Relaxed structures: VSnS4

A uniaxial stress strained VSnS4 along [001]. Positive strain is tensile. Indices refer to the conventional cell of the ordered crystal (P2/m). On the hexagonal axes of the simpler crystal in which V and Sn aren't told apart, [001] is of the type <10-10>. The atoms and the rest of the lattice relaxed, so that the only stress is the imposed one.

VSnS4 (P2/m), -1.6% uniaxial strain along [001], spin-polarized, relaxed in PBE+D3(BJ) (VASP):
{"group": "P2/m", "cell": {"a": 5.456, "b": 3.454, "c": 6.168, "beta": 90.37}, "sites": [["S", "2m", 0.2535, 0, 0.3525], ["S", "2n", 0.2636, 0.5, 0.8046], ["Sn", "1a", 0, 0, 0], ["V", "1f", 0, 0.5, 0.5]]}

VSnS4 (P2/m), -0.8% uniaxial strain along [001], spin-polarized, relaxed in PBE+D3(BJ) (VASP):
{"group": "P2/m", "cell": {"a": 5.437, "b": 3.447, "c": 6.218, "beta": 90.58}, "sites": [["S", "2m", 0.2535, 0, 0.3529], ["S", "2n", 0.2635, 0.5, 0.8043], ["Sn", "1a", 0, 0, 0], ["V", "1f", 0, 0.5, 0.5]]}

VSnS4 (P2/m), +0.8% uniaxial strain along [001], spin-polarized, relaxed in PBE+D3(BJ) (VASP):
{"group": "P2/m", "cell": {"a": 5.401, "b": 3.435, "c": 6.318, "beta": 90.96}, "sites": [["S", "2m", 0.2533, 0, 0.3534], ["S", "2n", 0.2633, 0.5, 0.8039], ["Sn", "1a", 0, 0, 0], ["V", "1f", 0, 0.5, 0.5]]}

VSnS4 (P2/m), +1.6% uniaxial strain along [001], spin-polarized, relaxed in PBE+D3(BJ) (VASP):
{"group": "P2/m", "cell": {"a": 5.385, "b": 3.429, "c": 6.369, "beta": 91.12}, "sites": [["S", "2m", 0.2532, 0, 0.3537], ["S", "2n", 0.2631, 0.5, 0.8037], ["Sn", "1a", 0, 0, 0], ["V", "1f", 0, 0.5, 0.5]]}

VSnS4 (P2/m), +1.6% uniaxial strain along [001], other dimensions held, spin-polarized, relaxed in PBE+D3(BJ) (VASP):
{"group": "P2/m", "cell": {"a": 5.419, "b": 3.441, "c": 6.369, "beta": 90.79}, "sites": [["S", "2m", 0.2517, 0, 0.3528], ["S", "2n", 0.2612, 0.5, 0.8028], ["Sn", "1a", 0, 0, 0], ["V", "1f", 0, 0.5, 0.5]]}
